Relaxed structures: NbWTe4

One point defect at a time was put into NbWTe4: W-on-Te antisite (next to 3 W); Te vacancy (next to 3 Nb); Nb interstitial. The perfect cell has 24 atoms. Its lattice was held, and the atoms relaxed.

A neutral Nb interstitial in NbWTe4 (P-6m2), 24-atom cell, relaxed in rev-vdW-DF2 (VASP):
{"group": "Amm2", "cell": {"a": 13.886, "b": 7.202, "c": 12.475}, "sites": [["Nb", "2a", 0, 0, 0.161], ["Nb", "2a", 0, 0, 0.6686], ["Nb", "2b", 0.5, 0, 0.291], ["Nb", "4d", 0, 0.2393, 0.9059], ["Te", "4c", 0.1317, 0, 0.3283], ["Te", "4c", 0.1403, 0, 0.8272], ["Te", "4c", 0.3418, 0, 0.1571], ["Te", "4c", 0.3712, 0, 0.6622], ["Te", "8f", 0.1306, 0.2475, 0.5763], ["Te", "8f", 0.3691, 0.2462, 0.9105], ["W", "2b", 0.5, 0, 0.4922], ["W", "2b", 0.5, 0, 0.8284], ["W", "4e", 0.5, 0.1976, 0.092]]}
